Relaxed structures: MgCdSSe

One point defect at a time was put into MgCdSSe: Se vacancy (next to 3 Cd and 1 Mg); Cd vacancy (next to 1 S and 3 Se). The perfect cell has 32 atoms. Its lattice was held, and the atoms relaxed.

A neutral Se vacancy (next to 3 Cd and 1 Mg) in MgCdSSe (Pm), 32-atom cell, relaxed in HSE06:
31
Lattice="5.8808 0 -8.3492 -5.8971 -8.3607 -0.0115 -5.8971 8.3607 -0.0115" pbc="T T T"
Cd 5.585 0 -8.176
Cd -3.028 -2.17 -6.377
Cd 3.158 -1.545 -6.412
Cd 3.158 1.545 -6.412
Cd -3.028 2.17 -6.377
Se -1.501 -4.362 -6.284
Se -1.501 4.362 -6.284
Se -1.477 0 -6.23
Se 1.504 -2.052 -4.211
Se 1.504 2.052 -4.211
Mg -0.082 -4.124 -4.135
Se -4.482 -2.125 -4.121
Se -4.482 2.125 -4.121
Mg -0.082 4.124 -4.135
Mg -0.035 0 -4.05
Mg -5.786 0 -3.79
S -1.531 -4.202 -2.118
Mg -8.861 -2.09 -2.077
Mg -2.881 -2.113 -2.052
S -7.48 0 -2.092
S -1.565 0 -2.096
Mg -8.861 2.09 -2.077
Mg -2.881 2.113 -2.052
S -1.531 4.202 -2.118
S -4.49 -6.351 -0.089
Cd -5.825 -4.155 -0.076
S -4.341 -2.061 -0.087
Cd -5.851 0 -0.059
S -4.341 2.061 -0.087
Cd -5.825 4.155 -0.076
S -4.49 6.351 -0.089

A neutral Se vacancy (next to 3 Cd and 1 Mg) in MgCdSSe (Pm), 32-atom cell, relaxed in PBEsol:
31
Lattice="5.8447 0 -8.2916 -5.8576 -8.3161 -0.0091 -5.8576 8.3161 -0.0091" pbc="T T T"
Cd 5.478 0 -8.039
Cd 3.161 -1.518 -6.385
Cd 3.161 1.518 -6.385
Se -1.509 -4.344 -6.255
Cd -3.013 -2.155 -6.346
Cd -3.013 2.155 -6.346
Se -1.509 4.344 -6.255
Se -1.47 0 -6.193
Se 1.531 -2.037 -4.212
Se 1.531 2.037 -4.212
Mg -0.075 -4.094 -4.12
Se -4.44 -2.117 -4.102
Se -4.44 2.117 -4.102
Mg -0.075 4.094 -4.12
Mg -0.019 0 -4.018
Mg -5.774 0 -3.809
S -1.505 -4.184 -2.09
S -7.426 0 -2.063
S -1.535 0 -2.056
S -1.505 4.184 -2.09
Mg -8.805 -2.078 -2.042
Mg -2.853 -2.1 -2.029
Mg -8.805 2.078 -2.042
Mg -2.853 2.1 -2.029
S -4.498 -6.339 -0.074
Cd -5.776 -4.134 -0.063
S -4.314 -2.048 -0.064
Cd -5.81 0 -0.062
S -4.314 2.048 -0.064
Cd -5.776 4.134 -0.063
S -4.498 6.339 -0.074

A neutral Se vacancy (next to 3 Cd and 1 Mg) in MgCdSSe (Pm), 32-atom cell, relaxed in r2SCAN:
31
Lattice="5.8742 0 -8.3436 -5.8896 -8.3496 -0.0109 -5.8896 8.3496 -0.0109" pbc="T T T"
Cd 5.52 0 -8.11
Cd -3.031 -2.17 -6.386
Cd 3.173 -1.524 -6.415
Cd 3.173 1.524 -6.415
Cd -3.031 2.17 -6.386
Se -1.503 -4.36 -6.282
Se -1.503 4.36 -6.282
Se -1.477 0 -6.219
Se 1.511 -2.048 -4.221
Se 1.511 2.048 -4.221
Mg -0.078 -4.116 -4.138
Se -4.473 -2.124 -4.12
Se -4.473 2.124 -4.12
Mg -0.078 4.116 -4.138
Mg -0.029 0 -4.044
Mg -5.768 0 -3.775
S -1.527 -4.201 -2.118
Mg -8.855 -2.085 -2.075
Mg -2.871 -2.11 -2.054
S -7.47 0 -2.087
S -1.557 0 -2.088
Mg -8.855 2.085 -2.075
Mg -2.871 2.11 -2.054
S -1.527 4.201 -2.118
S -4.501 -6.359 -0.094
Cd -5.814 -4.15 -0.073
S -4.328 -2.057 -0.083
Cd -5.845 0 -0.051
S -4.328 2.057 -0.083
Cd -5.814 4.15 -0.073
S -4.501 6.359 -0.094

A neutral Cd vacancy (next to 1 S and 3 Se) in MgCdSSe (Pm), 32-atom cell, relaxed in HSE06:
31
Lattice="5.8808 0 -8.3492 -5.8971 -8.3607 -0.0115 -5.8971 8.3607 -0.0115" pbc="T T T"
Se -1.38 -4.317 -6.271
Cd -2.85 -2.09 -6.304
Se -1.38 0.137 -6.271
Cd -3.383 1.776 -6.31
Cd 2.514 2.405 -6.298
Se -1.349 5.072 -6.265
Se -1.349 7.469 -6.265
Se 1.404 -2.09 -4.177
Mg -5.917 -3.998 -4.095
Mg -5.917 -0.183 -4.095
Mg -0.07 -4.097 -4.017
Se -4.239 -2.09 -4.045
Mg -0.07 -0.084 -4.017
Se -4.571 2.049 -4.046
Se 1.327 2.131 -4.034
S -7.443 -0.006 -2.196
S -1.546 4.186 -2.184
Mg -2.924 6.271 -2.228
Mg -8.758 2.079 -2.058
S -1.54 -4.196 -2.035
S -1.54 0.015 -2.035
Mg -2.861 2.102 -2.047
Mg -2.873 -2.09 -1.879
Cd -5.825 -4.075 -0.197
Cd -5.825 -0.105 -0.197
S -4.46 -6.309 -0.147
S -10.05 -2.09 -0.134
S -4.46 2.129 -0.147
Cd -5.797 4.345 -0.107
Cd -5.797 8.197 -0.107
S -4.369 -2.09 -0.016

A neutral Cd vacancy (next to 1 S and 3 Se) in MgCdSSe (Pm), 32-atom cell, relaxed in PBEsol:
31
Lattice="5.8447 0 -8.2916 -5.8576 -8.3161 -0.0091 -5.8576 8.3161 -0.0091" pbc="T T T"
S 1.523 -2.079 -8.234
Cd -2.819 -2.079 -6.267
Cd -3.361 1.754 -6.269
Cd 2.496 2.404 -6.26
Se -1.361 -4.292 -6.24
Se -1.361 0.134 -6.24
Se -1.407 5.032 -6.236
Se -1.407 7.443 -6.236
Se 1.452 -2.079 -4.231
Mg -5.883 -3.977 -4.093
Mg -5.883 -0.181 -4.093
Mg -0.055 -4.056 -3.988
Se -4.196 -2.079 -4.022
Mg -0.055 -0.102 -3.988
Se -4.532 2.043 -4.015
Se 1.325 2.116 -4.006
S -7.383 -0.01 -2.171
S -1.525 4.169 -2.162
Mg -2.91 6.237 -2.22
S -1.513 0.007 -2.004
Mg -8.688 2.071 -2.029
Mg -2.83 2.087 -2.019
S -7.37 4.151 -2.013
Mg -2.855 -2.079 -1.836
Cd -5.778 -4.04 -0.201
Cd -5.778 -0.118 -0.201
S -4.453 -6.269 -0.141
S -9.994 -2.079 -0.122
S -4.453 2.111 -0.141
Cd -5.762 4.319 -0.064
Cd -5.762 8.155 -0.064

A neutral Cd vacancy (next to 1 S and 3 Se) in MgCdSSe (Pm), 32-atom cell, relaxed in r2SCAN:
31
Lattice="5.8742 0 -8.3436 -5.8896 -8.3496 -0.0109 -5.8896 8.3496 -0.0109" pbc="T T T"
S 1.523 -2.087 -8.337
Se -1.374 -4.323 -6.267
Cd -2.839 -2.087 -6.295
Se -1.374 0.148 -6.267
Cd -3.364 1.809 -6.31
Cd 2.525 2.365 -6.299
Se -1.383 5.053 -6.261
Se -1.383 7.472 -6.261
Se 1.404 -2.087 -4.183
Mg -5.91 -3.997 -4.103
Mg -5.91 -0.178 -4.103
Mg -0.066 -4.094 -4.016
Se -4.235 -2.087 -4.038
Mg -0.066 -0.081 -4.016
Se -4.56 2.048 -4.043
Se 1.33 2.127 -4.032
S -7.433 -0.008 -2.199
S -1.544 4.183 -2.188
Mg -2.924 6.262 -2.229
Mg -8.744 2.077 -2.057
S -1.534 -4.19 -2.031
S -1.534 0.015 -2.031
Mg -2.855 2.098 -2.046
Mg -2.867 -2.087 -1.872
S -4.456 -6.295 -0.151
Cd -5.818 -4.063 -0.198
Cd -5.818 -0.112 -0.198
S -4.456 2.12 -0.151
S -10.034 -2.087 -0.128
Cd -5.793 4.336 -0.087
Cd -5.793 8.188 -0.087
